Relaxed structures: Ta3Mo4Cr

Films of Ta3Mo4Cr with (110) faces were cut to different thicknesses. Each has the bulk's composition, and bare surfaces. The in-plane lattice was held at the bulk's, and all atoms relaxed.

The (110) surface of Ta3Mo4Cr (P4/mmm), 4.5 Å film, relaxed in r2SCAN:
16
Lattice="12.6931 0 0 0 4.4807 0 0 0 15.2257" pbc="T T F"
Mo 1.628 0 6.543
Mo 11.065 0 6.543
Ta 3.197 2.24 6.544
Ta 9.496 2.24 6.544
Mo 4.876 0 6.634
Mo 7.817 0 6.634
Ta 0 2.24 6.577
Cr 6.347 2.24 6.78
Cr 6.347 0 8.446
Ta 0 0 8.649
Mo 4.876 2.24 8.592
Mo 7.817 2.24 8.592
Ta 3.197 0 8.682
Ta 9.496 0 8.682
Mo 1.628 2.24 8.683
Mo 11.065 2.24 8.683

The (110) surface of Ta3Mo4Cr (P4/mmm), 4.5 Å film, relaxed in PBEsol:
16
Lattice="12.6155 0 0 0 4.451 0 0 0 15.2257" pbc="T T F"
Ta 3.18 2.225 6.541
Ta 9.436 2.225 6.541
Mo 1.618 0 6.561
Mo 4.839 0 6.638
Mo 7.776 0 6.638
Mo 10.998 0 6.561
Ta 0 2.225 6.574
Cr 6.308 2.225 6.785
Cr 6.308 0 8.441
Mo 4.839 2.225 8.588
Mo 7.776 2.225 8.588
Ta 0 0 8.651
Ta 3.18 0 8.685
Ta 9.436 0 8.685
Mo 1.618 2.225 8.665
Mo 10.998 2.225 8.665

The (110) surface of Ta3Mo4Cr (P4/mmm), 6.7 Å film, relaxed in r2SCAN:
24
Lattice="12.6931 0 0 0 4.4807 0 0 0 17.4514" pbc="T T F"
Mo 1.626 0 6.468
Mo 11.067 0 6.468
Ta 0 2.24 6.501
Ta 3.214 2.24 6.506
Ta 9.479 2.24 6.506
Mo 4.918 0 6.597
Mo 7.775 0 6.597
Cr 6.347 2.24 6.792
Ta 0 0 8.726
Ta 3.214 0 8.726
Cr 6.347 0 8.726
Ta 9.479 0 8.726
Mo 1.625 2.24 8.726
Mo 4.854 2.24 8.726
Mo 7.839 2.24 8.726
Mo 11.068 2.24 8.726
Cr 6.347 2.24 10.66
Mo 4.918 0 10.854
Mo 7.775 0 10.854
Ta 3.214 2.24 10.945
Ta 9.479 2.24 10.945
Mo 1.626 0 10.984
Mo 11.067 0 10.984
Ta 0 2.24 10.95

The (110) surface of Ta3Mo4Cr (P4/mmm), 6.7 Å film, relaxed in PBEsol:
24
Lattice="12.6155 0 0 0 4.451 0 0 0 17.4514" pbc="T T F"
Mo 1.616 0 6.493
Mo 11 0 6.493
Ta 0 2.225 6.509
Ta 3.2 2.225 6.515
Ta 9.416 2.225 6.515
Mo 4.886 0 6.615
Mo 7.73 0 6.615
Cr 6.308 2.225 6.803
Ta 0 0 8.726
Ta 3.196 0 8.726
Cr 6.308 0 8.726
Ta 9.42 0 8.726
Mo 1.614 2.225 8.726
Mo 4.817 2.225 8.726
Mo 7.799 2.225 8.726
Mo 11.002 2.225 8.726
Cr 6.308 2.225 10.648
Mo 4.886 0 10.836
Mo 7.73 0 10.836
Ta 0 2.225 10.942
Ta 3.2 2.225 10.936
Ta 9.416 2.225 10.936
Mo 1.616 0 10.958
Mo 11 0 10.958

The (110) surface of Ta3Mo4Cr (P4/mmm), 8.9 Å film, relaxed in r2SCAN:
32
Lattice="12.6931 0 0 0 4.4807 0 0 0 19.6771" pbc="T T F"
Mo 1.64 0 6.441
Mo 11.053 0 6.441
Ta 0 2.24 6.491
Ta 3.237 2.24 6.523
Ta 9.456 2.24 6.523
Mo 4.908 0 6.618
Mo 7.785 0 6.618
Cr 6.347 2.24 6.834
Ta 0 0 8.68
Ta 3.206 0 8.699
Cr 6.347 0 8.741
Ta 9.487 0 8.699
Mo 1.617 2.24 8.689
Mo 4.868 2.24 8.745
Mo 7.825 2.24 8.745
Mo 11.076 2.24 8.689
Mo 4.868 0 10.933
Mo 7.825 0 10.933
Cr 6.347 2.24 10.936
Mo 1.617 0 10.988
Mo 11.076 0 10.988
Ta 0 2.24 10.997
Ta 3.206 2.24 10.978
Ta 9.487 2.24 10.978
Cr 6.347 0 12.843
Mo 4.908 2.24 13.059
Mo 7.785 2.24 13.059
Ta 0 0 13.186
Ta 3.237 0 13.154
Ta 9.456 0 13.154
Mo 1.64 2.24 13.236
Mo 11.053 2.24 13.236

The (110) surface of Ta3Mo4Cr (P4/mmm), 8.9 Å film, relaxed in PBEsol:
32
Lattice="12.6155 0 0 0 4.451 0 0 0 19.6771" pbc="T T F"
Mo 1.628 0 6.476
Mo 10.987 0 6.476
Ta 0 2.225 6.503
Ta 3.22 2.225 6.539
Ta 9.396 2.225 6.539
Mo 4.873 0 6.644
Mo 7.742 0 6.644
Cr 6.308 2.225 6.856
Ta 0 0 8.688
Ta 3.189 0 8.709
Ta 9.427 0 8.709
Mo 1.606 2.225 8.696
Mo 11.009 2.225 8.696
Cr 6.308 0 8.751
Mo 4.833 2.225 8.754
Mo 7.783 2.225 8.754
Mo 4.833 0 10.923
Mo 7.783 0 10.923
Cr 6.308 2.225 10.926
Mo 1.606 0 10.981
Mo 11.009 0 10.981
Ta 0 2.225 10.989
Ta 3.189 2.225 10.968
Ta 9.427 2.225 10.968
Cr 6.308 0 12.821
Mo 4.873 2.225 13.033
Mo 7.742 2.225 13.033
Ta 3.22 0 13.138
Ta 9.396 0 13.138
Ta 0 0 13.174
Mo 1.628 2.225 13.201
Mo 10.987 2.225 13.201

The (110) surface of Ta3Mo4Cr (P4/mmm), 11.1 Å film, relaxed in r2SCAN:
40
Lattice="12.6931 0 0 0 4.4807 0 0 0 21.9028" pbc="T T F"
Mo 1.643 0 6.41
Mo 11.05 0 6.41
Ta 0 2.24 6.452
Ta 3.239 2.24 6.507
Ta 9.454 2.24 6.507
Mo 4.913 0 6.622
Mo 7.78 0 6.622
Cr 6.347 2.24 6.852
Ta 0 0 8.659
Ta 3.21 0 8.699
Ta 9.483 0 8.699
Mo 1.62 2.24 8.656
Mo 11.073 2.24 8.656
Cr 6.347 0 8.802
Mo 4.869 2.24 8.755
Mo 7.824 2.24 8.755
Mo 1.617 0 10.951
Mo 4.88 0 10.951
Mo 7.813 0 10.951
Mo 11.076 0 10.951
Ta 0 2.24 10.951
Ta 3.201 2.24 10.951
Cr 6.347 2.24 10.951
Ta 9.492 2.24 10.951
Cr 6.347 0 13.101
Mo 4.869 2.24 13.147
Mo 7.824 2.24 13.147
Ta 0 0 13.244
Ta 3.21 0 13.203
Ta 9.483 0 13.203
Mo 1.62 2.24 13.247
Mo 11.073 2.24 13.247
Cr 6.347 2.24 15.051
Mo 4.913 0 15.281
Mo 7.78 0 15.281
Ta 3.239 2.24 15.396
Ta 9.454 2.24 15.396
Mo 1.643 0 15.493
Mo 11.05 0 15.493
Ta 0 2.24 15.45

The (110) surface of Ta3Mo4Cr (P4/mmm), 11.1 Å film, relaxed in PBEsol:
40
Lattice="12.6155 0 0 0 4.451 0 0 0 21.9028" pbc="T T F"
Mo 1.629 0 6.454
Mo 10.986 0 6.454
Ta 0 2.225 6.471
Ta 3.222 2.225 6.531
Ta 9.393 2.225 6.531
Mo 4.881 0 6.657
Mo 7.734 0 6.657
Cr 6.308 2.225 6.882
Ta 0 0 8.672
Ta 3.192 0 8.716
Ta 9.423 0 8.716
Mo 1.61 2.225 8.671
Mo 11.006 2.225 8.671
Cr 6.308 0 8.816
Mo 4.832 2.225 8.77
Mo 7.784 2.225 8.77
Mo 1.606 0 10.951
Mo 4.846 0 10.951
Mo 7.769 0 10.951
Mo 11.009 0 10.951
Ta 0 2.225 10.951
Ta 3.187 2.225 10.951
Cr 6.308 2.225 10.951
Ta 9.429 2.225 10.951
Cr 6.308 0 13.087
Mo 4.832 2.225 13.132
Mo 7.784 2.225 13.132
Ta 0 0 13.231
Ta 3.192 0 13.187
Ta 9.423 0 13.187
Mo 1.61 2.225 13.231
Mo 11.006 2.225 13.231
Cr 6.308 2.225 15.021
Mo 4.881 0 15.246
Mo 7.734 0 15.246
Mo 1.629 0 15.449
Mo 10.986 0 15.449
Ta 0 2.225 15.432
Ta 3.222 2.225 15.372
Ta 9.393 2.225 15.372
